Relaxed structures: Ir2PtNiSi4

In Ir2PtNiSi4, every Ni atom was replaced by Co or Ru. Each began in the structure of Ir2PtNiSi4, and the atoms and the lattice relaxed within its symmetry.

Ir2PtNiSi4 (Pm), relaxed in vdW-DF-C09 (SIESTA):
{"group": "Pm", "cell": {"a": 5.404, "b": 3.478, "c": 5.974, "beta": 90.22}, "sites": [["Ir", "1b", 0.4968, 0.5, 0.3043], ["Ir", "1b", 0.9942, 0.5, 0.1894], ["Ni", "1a", 0.0012, 0, 0.802], ["Pt", "1a", 0.5018, 0, 0.699], ["Si", "1a", 0.1734, 0, 0.4205], ["Si", "1a", 0.6838, 0, 0.0801], ["Si", "1b", 0.316, 0.5, 0.9234], ["Si", "1b", 0.8327, 0.5, 0.5813]]}

Ir2PtCoSi4 (Pm), relaxed in PBE (GPAW):
{"group": "Pm", "cell": {"a": 5.446, "b": 3.381, "c": 6.126, "beta": 90.53}, "sites": [["Co", "1a", 0.0001, 0, 0.7925], ["Ir", "1b", 0.4981, 0.5, 0.2998], ["Ir", "1b", 0.9962, 0.5, 0.1939], ["Pt", "1a", 0.5014, 0, 0.7051], ["Si", "1a", 0.1719, 0, 0.4334], ["Si", "1a", 0.6905, 0, 0.0715], ["Si", "1b", 0.3068, 0.5, 0.9275], ["Si", "1b", 0.835, 0.5, 0.5763]]}

Ir2PtCoSi4 (Pm), relaxed in vdW-DF-C09 (SIESTA):
{"group": "Pm", "cell": {"a": 5.431, "b": 3.359, "c": 6.087, "beta": 90.53}, "sites": [["Co", "1a", 0.0017, 0, 0.7941], ["Ir", "1b", 0.4971, 0.5, 0.3012], ["Ir", "1b", 0.9951, 0.5, 0.1926], ["Pt", "1a", 0.5032, 0, 0.7032], ["Si", "1a", 0.1711, 0, 0.4338], ["Si", "1a", 0.6891, 0, 0.0707], ["Si", "1b", 0.3068, 0.5, 0.9261], ["Si", "1b", 0.836, 0.5, 0.5782]]}

Ir2PtRuSi4 (Pm), relaxed in PBE (GPAW):
{"group": "Pm", "cell": {"a": 5.591, "b": 3.25, "c": 6.366, "beta": 90.37}, "sites": [["Ir", "1b", 0.4979, 0.5, 0.2933], ["Ir", "1b", 0.998, 0.5, 0.2028], ["Pt", "1a", 0.5016, 0, 0.7049], ["Ru", "1a", 0.0017, 0, 0.7974], ["Si", "1a", 0.1772, 0, 0.4387], ["Si", "1a", 0.6897, 0, 0.0659], ["Si", "1b", 0.3091, 0.5, 0.9387], ["Si", "1b", 0.8249, 0.5, 0.5582]]}

Ir2PtRuSi4 (Pm), relaxed in vdW-DF-C09 (SIESTA):
{"group": "Pm", "cell": {"a": 5.581, "b": 3.213, "c": 6.351, "beta": 90.39}, "sites": [["Ir", "1b", 0.4976, 0.5, 0.295], ["Ir", "1b", 0.9977, 0.5, 0.2016], ["Pt", "1a", 0.5022, 0, 0.7039], ["Ru", "1a", 0.002, 0, 0.7979], ["Si", "1a", 0.1771, 0, 0.4399], ["Si", "1a", 0.6888, 0, 0.0645], ["Si", "1b", 0.3095, 0.5, 0.9391], ["Si", "1b", 0.8251, 0.5, 0.5581]]}
